Relaxed structures: Pb2SSe

In Pb2SSe, every Pb atom was replaced by Cd, Sn or Hg. Each began in the structure of Pb2SSe, and the atoms and the lattice relaxed within its symmetry.

Sn2SSe (Pmm2), unstable to distortion according to a learned potential, relaxed in PBEsol (VASP):
{"group": "Pmm2", "cell": {"a": 4.127, "b": 5.858, "c": 4.167}, "sites": [["S", "1c", 0.5, 0, 0.7711], ["Se", "1b", 0, 0.5, 0.2559], ["Sn", "1a", 0, 0, 0.2237], ["Sn", "1d", 0.5, 0.5, 0.7493]]}

Hg2SSe (P4/mmm), unstable to distortion according to a learned potential, relaxed in PBEsol (VASP):
{"group": "P4/mmm", "cell": {"a": 3.92, "c": 5.649}, "sites": [["Hg", "1b", 0, 0, 0.5], ["Hg", "1c", 0.5, 0.5, 0], ["S", "1a", 0, 0, 0], ["Se", "1d", 0.5, 0.5, 0.5]]}

Hg2SSe (Pmm2), held on the lattice of Pb2SSe, relaxed in PBEsol (VASP):
{"group": "Pmm2", "cell": {"a": 4.249, "b": 6.005, "c": 4.249}, "sites": [["Hg", "1a", 0, 0, 0.1308], ["Hg", "1d", 0.5, 0.5, 0.69], ["S", "1c", 0.5, 0, 0.8537], ["Se", "1b", 0, 0.5, 0.3256]]}
